Crystal record: TaPt4S7Se3 (P3m1)

This crystal was derived from TaSn4S7Se3 (P3m1; itself made from SnS2 by substitution) by replacing Sn by Pt.

Method
r2SCAN+D3(BJ): meta-GGA DFT (VASP), gave the structure
HSE06+D3(BJ): hybrid DFT (VASP), at the r2SCAN+D3(BJ) geometry
rev-vdW-DF2: plane-wave DFT (VASP), relaxed for itself
MS0: meta-GGA DFT (VASP), at the r2SCAN+D3(BJ) geometry

Computing times, on virtual CPUs of a shared Intel Xeon server
Method | k-points | One run
r2SCAN+D3(BJ) (VASP) | 11×11×1 | not given
r2SCAN+D3(BJ) (GPAW) | 11×11×1 | 4.1 min on 8 CPUs
rev-vdW-DF2 (VASP) | 11×11×1 | not given
SCAN (VASP) | 11×11×1 | not given
MS0 (VASP) | 11×11×1 | not given
HSE06+D3(BJ) (VASP) | 10×10×1 | not given
One run is the wall time to compute the 15-atom cell from scratch, at fixed geometry with those k-points, plus any analysis of its bands, orbitals and charges, which differs between methods. HSE06+D3(BJ) (VASP) takes its exact exchange from every second k-point along each axis.

The formation energy's elemental references include the S8 molecule. HSE06+D3(BJ) tends to make a metal's bands too wide and its moments too large, so a GGA is often nearer to measurement. MS0 is the first meta-GGA “made simple”. The density of states is a broadened average over interpolated bands, and can be 20% or more from the value at the Fermi level itself.

Structure
The crystal is trigonal (P3m1). Its primitive cell in fractional coordinates:
a, b, c = 3.559, 3.559, 27.051 Å; α, β, γ = 90°, 90°, 120°
S 0.3333 0.6667 0.0421
S 0.6667 0.3333 0.1451
S 0.6667 0.3333 0.3639
S 0.3333 0.6667 0.454
S 0.6667 0.3333 0.5492
S 0.6667 0.3333 0.7501
S 0.6667 0.3333 0.9519
Se 0.3333 0.6667 0.2572
Se 0.3333 0.6667 0.6457
Se 0.3333 0.6667 0.8467
Pt 0 0 0.9969
Pt 0 0 0.4091
Pt 0 0 0.5948
Pt 0 0 0.7959
Ta 0 0 0.1975

Properties
Formation energy (eV/atom): r2SCAN+D3(BJ) gives −0.591, rev-vdW-DF2 gives −0.539
Volume per atom (Å³): r2SCAN+D3(BJ) gives 19.78, rev-vdW-DF2 gives 19.55
Density of states within 0.4 eV of E_F (states/eV per atom): r2SCAN+D3(BJ) gives 0.19, HSE06+D3(BJ) gives 0.12, rev-vdW-DF2 gives 0.25, MS0 gives 0.15

It has no band gap in r2SCAN+D3(BJ), and the states at the Fermi level are mainly Ta d. It has none in HSE06+D3(BJ) either.